LaRuNi (Imma)

The starting structure is a calculated one from the Open Quantum Materials Database.

Our DFT code relaxed the cell in r2SCAN, with our DFT code's soft PAW datasets, plane waves to 500 eV, Gaussian smearing of 0.1 eV. A copy was also relaxed with PBEsol (our DFT code).

Computing times, on virtual CPUs of a shared AMD EPYC server
Method | k-points | One run
r2SCAN (our DFT code) | 10×10×10 | 1.7 min on 1 CPU
PBEsol (our DFT code) | 10×10×10 | 56 s on 1 CPU
MGGAC (VASP) | 10×10×10 | not given
r2SCAN+SOC (our DFT code) | 10×10×10 | 79 s on 4 CPUs
HSE06 (our DFT code) | 8×8×8 | 52 s on 8 CPUs
PBEsol+DMFT (w2dynamics) | 8×8×8 | not given
One run is the wall time to compute the 6-atom cell from scratch, at fixed geometry with those k-points, plus any analysis of its bands, orbitals and charges, which differs between methods. DMFT's k-points and times are for primitive cells, which can have fewer atoms, and one run covers its bands and all the iterations of its loop.

The properties listed below are for a state with no moment on Ni. The plasma energy is the unscreened one, from the bands' slopes on the Fermi surface, which was sampled on a fine grid of its own, and not on the k-mesh. It is not the plasmon's energy, which is shifted by transitions between bands. Among metals that have been measured, Drude fits to optical data mostly come within 10% of such values for simple and noble metals. They are up to about 40% lower for transition metals and their compounds, and lower still for strongly correlated ones. The mean over directions is a root mean square. The resistivity is only the part that phonons cause in a perfect, ordered crystal, by the Boltzmann equation with harmonic phonons and no thermal expansion. In tests, half of 74 compounds measured 1.1 to 2 times r2SCAN's value, or 1.2 to 2.1 times PBEsol's, in part from their defects. A quarter measured more, carbides often several times as much, and a few about a third less than was computed. The mean over directions is the inverse of the mean conductivity, and is near a polycrystal's value.

{"space_group": "Imma (No. 74)", "abc_angstrom": [5.076, 5.31, 7.808], "angles": [90, 90, 90], "sites": [["Ni", "4a", 0, 0, 0], ["Ru", "4c", 0.25, 0.25, 0.25], ["La", "4e", 0, 0.25, 0.6208]]}

Formation energy (eV/atom): r2SCAN gives −0.242, PBEsol gives −0.246
Volume per atom (Å³): r2SCAN gives 17.54, PBEsol gives 17.00
Resistivity from phonons at 300 K (mean over directions), in μΩ cm: r2SCAN gives 33.4, PBEsol gives 34.2
Drude plasma energy (mean over directions), in eV: r2SCAN gives 3.76, PBEsol gives 3.68

It has no band gap in r2SCAN, and the states at the Fermi level are mainly Ru d and Ni d. It has none in HSE06 either. Dynamical mean-field theory (PBEsol+DMFT in w2dynamics; U = 8.5 eV and J = 0.93 eV on Ni d; U = 4.7 eV and J = 0.62 eV on Ru d; no 4f states) describes the paramagnet at 600 K. Such results depend on U and J. The paramagnet is a Fermi liquid. It has a mass enhancement of 1.3 and no large unscreened d moment.

At 0 K, r2SCAN finds no imaginary vibration in a supercell of 48 atoms.